Relaxed structures: HfZrN2

The amount of Pb in strained HfZrN2 was varied, by putting it in place of one Zr atom in cells of 64, 32 and 16 atoms. In each cell the atoms and the lattice normal to the strained plane relaxed.

Pb substituting for Zr in HfZrN2 (P4/mmm), under +1% of biaxial strain in the (001) plane, 6.25% Pb, relaxed in PBEsol:
{"group": "I4/mmm", "cell": {"a": 9.141, "c": 18.146}, "sites": [["Hf", "16n", 0, 0.2511, 0.3749], ["Hf", "16n", 0, 0.2523, 0.1268], ["N", "4e", 0, 0, 0.133], ["N", "4e", 0, 0, 0.3769], ["N", "8g", 0, 0.5, 0.1244], ["N", "8i", 0, 0.262, 0], ["N", "8j", 0, 0.2516, 0.5], ["N", "16m", 0.25, 0.25, 0.1252], ["N", "16n", 0, 0.2492, 0.2504], ["Pb", "2a", 0, 0, 0], ["Zr", "2b", 0, 0, 0.5], ["Zr", "4c", 0, 0.5, 0], ["Zr", "4d", 0, 0.5, 0.25], ["Zr", "4e", 0, 0, 0.254], ["Zr", "8f", 0.25, 0.25, 0.25], ["Zr", "8h", 0.2475, 0.2475, 0.5]]}

Pb substituting for Zr in HfZrN2 (P4/mmm), under +1% of biaxial strain in the (001) plane, 12.5% Pb, relaxed in PBEsol:
{"group": "I4/mmm", "cell": {"a": 9.141, "c": 9.132}, "sites": [["Hf", "16n", 0, 0.2536, 0.2539], ["N", "4d", 0, 0.5, 0.25], ["N", "4e", 0, 0, 0.2615], ["N", "8f", 0.25, 0.25, 0.25], ["N", "8i", 0, 0.2617, 0], ["N", "8j", 0, 0.25, 0.5], ["Pb", "2a", 0, 0, 0], ["Zr", "2b", 0, 0, 0.5], ["Zr", "4c", 0, 0.5, 0], ["Zr", "8h", 0.2465, 0.2465, 0.5]]}

Pb substituting for Zr in HfZrN2 (P4/mmm), under +1% of biaxial strain in the (001) plane, 25% Pb, relaxed in PBEsol:
{"group": "I4/mmm", "cell": {"a": 6.464, "c": 9.257}, "sites": [["Hf", "8f", 0.25, 0.25, 0.25], ["N", "4d", 0, 0.5, 0.25], ["N", "4e", 0, 0, 0.2634], ["N", "8h", 0.2367, 0.2367, 0.5], ["Pb", "2a", 0, 0, 0], ["Zr", "2b", 0, 0, 0.5], ["Zr", "4c", 0, 0.5, 0]]}
